Relaxed structures: FeCoNi2B4

In FeCoNi2B4, every Ni atom was replaced by Mn, Pd or Pt. Each began in the structure of FeCoNi2B4, and the atoms and the lattice relaxed within its symmetry.

FeCoPt2B4 (Pm), held on the lattice of FeCoNi2B4, relaxed in LDA:
{"group": "Pm", "cell": {"a": 3.854, "b": 2.977, "c": 5.225, "beta": 90.14}, "sites": [["B", "1a", 0.1261, 0, 0.9948], ["B", "1a", 0.3831, 0, 0.5693], ["B", "1b", 0.6245, 0.5, 0.5029], ["B", "1b", 0.8842, 0.5, 0.9332], ["Co", "1a", 0.8728, 0, 0.6793], ["Fe", "1b", 0.3744, 0.5, 0.818], ["Pt", "1a", 0.6178, 0, 0.162], ["Pt", "1b", 0.1171, 0.5, 0.3406]]}
